Relaxed structures: MgZnS2

Biaxial strain was applied to MgZnS2 in the (001) plane. Positive strain is tensile. The atoms and the rest of the lattice relaxed, so that the only stress is the imposed one.

MgZnS2 (P-4m2), -1% biaxial strain in the (001) plane, relaxed in r2SCAN (VASP):
{"group": "P-4m2", "cell": {"a": 3.857, "c": 5.612}, "sites": [["Mg", "1a", 0, 0, 0], ["S", "2g", 0, 0.5, 0.2621], ["Zn", "1c", 0.5, 0.5, 0.5]]}

MgZnS2 (P-4m2), -1% biaxial strain in the (001) plane, relaxed in PBEsol (Quantum ESPRESSO):
{"group": "P-4m2", "cell": {"a": 3.84, "c": 5.598}, "sites": [["Mg", "1a", 0, 0, 0], ["S", "2g", 0, 0.5, 0.2642], ["Zn", "1c", 0.5, 0.5, 0.5]]}

MgZnS2 (P-4m2), -1% biaxial strain in the (001) plane, relaxed in OFR2 (VASP):
{"group": "P-4m2", "cell": {"a": 3.84, "c": 5.586}, "sites": [["Mg", "1a", 0, 0, 0], ["S", "2g", 0, 0.5, 0.2623], ["Zn", "1c", 0.5, 0.5, 0.5]]}

MgZnS2 (P-4m2), +1% biaxial strain in the (001) plane, relaxed in r2SCAN (VASP):
{"group": "P-4m2", "cell": {"a": 3.935, "c": 5.467}, "sites": [["Mg", "1a", 0, 0, 0], ["S", "2g", 0, 0.5, 0.2621], ["Zn", "1c", 0.5, 0.5, 0.5]]}

MgZnS2 (P-4m2), +1% biaxial strain in the (001) plane, relaxed in PBEsol (Quantum ESPRESSO):
{"group": "P-4m2", "cell": {"a": 3.918, "c": 5.456}, "sites": [["Mg", "1a", 0, 0, 0], ["S", "2g", 0, 0.5, 0.2642], ["Zn", "1c", 0.5, 0.5, 0.5]]}

MgZnS2 (P-4m2), +1% biaxial strain in the (001) plane, relaxed in OFR2 (VASP):
{"group": "P-4m2", "cell": {"a": 3.918, "c": 5.447}, "sites": [["Mg", "1a", 0, 0, 0], ["S", "2g", 0, 0.5, 0.2623], ["Zn", "1c", 0.5, 0.5, 0.5]]}

MgZnS2 (P-4m2), +2% biaxial strain in the (001) plane, relaxed in r2SCAN (VASP):
{"group": "P-4m2", "cell": {"a": 3.974, "c": 5.398}, "sites": [["Mg", "1a", 0, 0, 0], ["S", "2g", 0, 0.5, 0.2621], ["Zn", "1c", 0.5, 0.5, 0.5]]}

MgZnS2 (P-4m2), +2% biaxial strain in the (001) plane, relaxed in PBEsol (Quantum ESPRESSO):
{"group": "P-4m2", "cell": {"a": 3.956, "c": 5.381}, "sites": [["Mg", "1a", 0, 0, 0], ["S", "2g", 0, 0.5, 0.2642], ["Zn", "1c", 0.5, 0.5, 0.5]]}

MgZnS2 (P-4m2), +2% biaxial strain in the (001) plane, relaxed in OFR2 (VASP):
{"group": "P-4m2", "cell": {"a": 3.956, "c": 5.368}, "sites": [["Mg", "1a", 0, 0, 0], ["S", "2g", 0, 0.5, 0.2622], ["Zn", "1c", 0.5, 0.5, 0.5]]}

MgZnS2 (P-4m2), +2% biaxial strain in the (001) plane, other dimensions held, relaxed in r2SCAN (VASP):
{"group": "P-4m2", "cell": {"a": 3.974, "c": 5.541}, "sites": [["Mg", "1a", 0, 0, 0], ["S", "2g", 0, 0.5, 0.2622], ["Zn", "1c", 0.5, 0.5, 0.5]]}

MgZnS2 (P-4m2), +2% biaxial strain in the (001) plane, other dimensions held, relaxed in PBEsol (Quantum ESPRESSO):
{"group": "P-4m2", "cell": {"a": 3.956, "c": 5.528}, "sites": [["Mg", "1a", 0, 0, 0], ["S", "2g", 0, 0.5, 0.2644], ["Zn", "1c", 0.5, 0.5, 0.5]]}

MgZnS2 (P-4m2), +2% biaxial strain in the (001) plane, other dimensions held, relaxed in OFR2 (VASP):
{"group": "P-4m2", "cell": {"a": 3.956, "c": 5.517}, "sites": [["Mg", "1a", 0, 0, 0], ["S", "2g", 0, 0.5, 0.2624], ["Zn", "1c", 0.5, 0.5, 0.5]]}
